Relaxed structures: MgZnS2

Biaxial strain was applied to MgZnS2 in the (001) plane. Positive strain is tensile. Indices refer to the conventional cell of the ordered crystal (Pna21). On the hexagonal axes of the simpler crystal in which Mg and Zn aren't told apart, (001) is of the type {0001}. The atoms and the rest of the lattice relaxed, so that the only stress is the imposed one.

MgZnS2 (Pna21), relaxed in r2SCAN:
{"group": "Pna2_1", "cell": {"a": 6.775, "b": 7.841, "c": 6.362}, "sites": [["Mg", "4a", 0.0871, 0.1236, 0.9998], ["S", "4a", 0.0743, 0.6183, 0.3701], ["S", "4a", 0.091, 0.1321, 0.3855], ["Zn", "4a", 0.0802, 0.6257, 0.002]]}

MgZnS2 (Pna21), relaxed in r2SCAN+D4:
{"group": "Pna2_1", "cell": {"a": 6.751, "b": 7.814, "c": 6.341}, "sites": [["Mg", "4a", 0.087, 0.1235, 0.9998], ["S", "4a", 0.0743, 0.6184, 0.3703], ["S", "4a", 0.0909, 0.132, 0.3854], ["Zn", "4a", 0.0803, 0.6258, 0.002]]}

MgZnS2 (Pna21), -0.5% biaxial strain in the (001) plane, relaxed in r2SCAN:
{"group": "Pna2_1", "cell": {"a": 6.741, "b": 7.802, "c": 6.387}, "sites": [["Mg", "4a", 0.0871, 0.1236, 0.001], ["S", "4a", 0.0744, 0.6185, 0.3691], ["S", "4a", 0.0909, 0.1321, 0.3848], ["Zn", "4a", 0.0802, 0.6256, 0.0026]]}

MgZnS2 (Pna21), -0.5% biaxial strain in the (001) plane, relaxed in PBEsol:
{"group": "Pna2_1", "cell": {"a": 6.712, "b": 7.777, "c": 6.359}, "sites": [["Mg", "4a", 0.0875, 0.1233, 0.0008], ["S", "4a", 0.073, 0.6176, 0.3681], ["S", "4a", 0.0917, 0.1331, 0.3859], ["Zn", "4a", 0.08, 0.6256, 0.0026]]}

MgZnS2 (Pna21), -0.5% biaxial strain in the (001) plane, relaxed in r2SCAN+D4:
{"group": "Pna2_1", "cell": {"a": 6.718, "b": 7.775, "c": 6.366}, "sites": [["Mg", "4a", 0.0871, 0.1236, 0.001], ["S", "4a", 0.0744, 0.6186, 0.3692], ["S", "4a", 0.0908, 0.132, 0.3846], ["Zn", "4a", 0.0803, 0.6256, 0.0027]]}

MgZnS2 (Pna21), +0.5% biaxial strain in the (001) plane, relaxed in r2SCAN:
{"group": "Pna2_1", "cell": {"a": 6.809, "b": 7.88, "c": 6.337}, "sites": [["Mg", "4a", 0.087, 0.1236, 0.9987], ["S", "4a", 0.0742, 0.6181, 0.3712], ["S", "4a", 0.0911, 0.1322, 0.3863], ["Zn", "4a", 0.0802, 0.6259, 0.0014]]}

MgZnS2 (Pna21), +0.5% biaxial strain in the (001) plane, relaxed in PBEsol:
{"group": "Pna2_1", "cell": {"a": 6.78, "b": 7.855, "c": 6.305}, "sites": [["Mg", "4a", 0.0874, 0.1233, 0.9983], ["S", "4a", 0.0728, 0.6172, 0.3704], ["S", "4a", 0.0919, 0.1332, 0.3875], ["Zn", "4a", 0.0801, 0.626, 0.0014]]}

MgZnS2 (Pna21), +0.5% biaxial strain in the (001) plane, relaxed in r2SCAN+D4:
{"group": "Pna2_1", "cell": {"a": 6.785, "b": 7.853, "c": 6.315}, "sites": [["Mg", "4a", 0.087, 0.1235, 0.9986], ["S", "4a", 0.0742, 0.6182, 0.3713], ["S", "4a", 0.0909, 0.1321, 0.3861], ["Zn", "4a", 0.0803, 0.6259, 0.0014]]}

MgZnS2 (Pna21), +1% biaxial strain in the (001) plane, relaxed in r2SCAN:
{"group": "Pna2_1", "cell": {"a": 6.843, "b": 7.92, "c": 6.312}, "sites": [["Mg", "4a", 0.087, 0.1236, 0.9975], ["S", "4a", 0.0741, 0.618, 0.3722], ["S", "4a", 0.0911, 0.1322, 0.387], ["Zn", "4a", 0.0802, 0.626, 0.0008]]}

MgZnS2 (Pna21), +1% biaxial strain in the (001) plane, relaxed in PBEsol:
{"group": "Pna2_1", "cell": {"a": 6.813, "b": 7.895, "c": 6.278}, "sites": [["Mg", "4a", 0.0874, 0.1233, 0.997], ["S", "4a", 0.0727, 0.617, 0.3715], ["S", "4a", 0.0919, 0.1333, 0.3883], ["Zn", "4a", 0.0801, 0.6261, 0.0007]]}

MgZnS2 (Pna21), +1% biaxial strain in the (001) plane, relaxed in r2SCAN+D4:
{"group": "Pna2_1", "cell": {"a": 6.819, "b": 7.892, "c": 6.289}, "sites": [["Mg", "4a", 0.087, 0.1235, 0.9974], ["S", "4a", 0.0741, 0.6181, 0.3724], ["S", "4a", 0.091, 0.1321, 0.3869], ["Zn", "4a", 0.0803, 0.626, 0.0008]]}

MgZnS2 (Pna21), +1% biaxial strain in the (001) plane, other dimensions held, relaxed in r2SCAN:
{"group": "Pna2_1", "cell": {"a": 6.843, "b": 7.92, "c": 6.362}, "sites": [["Mg", "4a", 0.0871, 0.1236, 0.9986], ["S", "4a", 0.0742, 0.6181, 0.3711], ["S", "4a", 0.0911, 0.1322, 0.3864], ["Zn", "4a", 0.0801, 0.6258, 0.0013]]}

MgZnS2 (Pna21), +1% biaxial strain in the (001) plane, other dimensions held, relaxed in PBEsol:
{"group": "Pna2_1", "cell": {"a": 6.813, "b": 7.895, "c": 6.332}, "sites": [["Mg", "4a", 0.0874, 0.1234, 0.9983], ["S", "4a", 0.0728, 0.6171, 0.3703], ["S", "4a", 0.092, 0.1333, 0.3877], ["Zn", "4a", 0.08, 0.6259, 0.0013]]}

MgZnS2 (Pna21), +1% biaxial strain in the (001) plane, other dimensions held, relaxed in r2SCAN+D4:
{"group": "Pna2_1", "cell": {"a": 6.819, "b": 7.892, "c": 6.341}, "sites": [["Mg", "4a", 0.0871, 0.1236, 0.9986], ["S", "4a", 0.0742, 0.6182, 0.3713], ["S", "4a", 0.091, 0.1321, 0.3863], ["Zn", "4a", 0.0802, 0.6259, 0.0013]]}
